Crystal record: FeRu3 (Pm-3m)

FeRu3 was built from Ru (Fm-3m) by replacing 25% of the Ru by Fe in an ordered pattern.

How was it computed?
We optimised the atoms and lattice with plane-wave PBEsol in VASP, keeping the symmetry. For comparison we relaxed it with the machine-learned potential PET-OMat-S.

Computing times, on virtual CPUs of a shared server
Method | k-points | One run
PBEsol (VASP) | 9×9×9 | not given
r2SCAN (Quantum ESPRESSO) | 9×9×9 | 4.9 min on 6 CPUs
PET-OMat-S | n/a | under 1 s on 1 CPU
One run is the wall time to compute the 4-atom cell from scratch, at fixed geometry with those k-points, plus any analysis of its bands, orbitals and charges, which differs between methods.

The density of states is a broadened average over interpolated bands, and can be 20% or more from the value at the Fermi level itself. Bulk FeRu3 was computed with parallel spins. At its relaxed geometry under PBEsol, the lower of two antiparallel starts ends within 15 meV per magnetic atom, so the true order is left open.

What does the calculation predict?
Property | PBEsol | PET-OMat-S
Formation energy (eV/atom) | 0.135 | 0.157
Spin moment per atom (μB) | 0.23 | n/a
Volume per atom (Å³) | 12.67 | 13.06
Bulk modulus (GPa) | 296 | 219
Density of states within 0.4 eV of E_F (states/eV per atom) | 1.16 | n/a
Shear modulus (GPa) | 181 | 162
Debye temperature from elasticity (K) | 557 | 526

It has no band gap in PBEsol, and the states at the Fermi level are mainly Ru d and Fe d. With 12×12×12 k-points in place of 9×9×9, PBEsol gives a spin moment per atom of 0.26 μB.

What is known of its stability?
At 0 K, PBEsol finds no imaginary vibration at the zone centre. In PBEsol it is unstable against its elements.

Where are the atoms?
The crystal is cubic (Pm-3m). Its primitive cell in POSCAR format:
FeRu3
1.0
0 0 3.7004
3.7004 0 0
0 3.7004 0
Fe Ru
1 3
Direct
0 0 0
0 0.5 0.5
0.5 0 0.5
0.5 0.5 0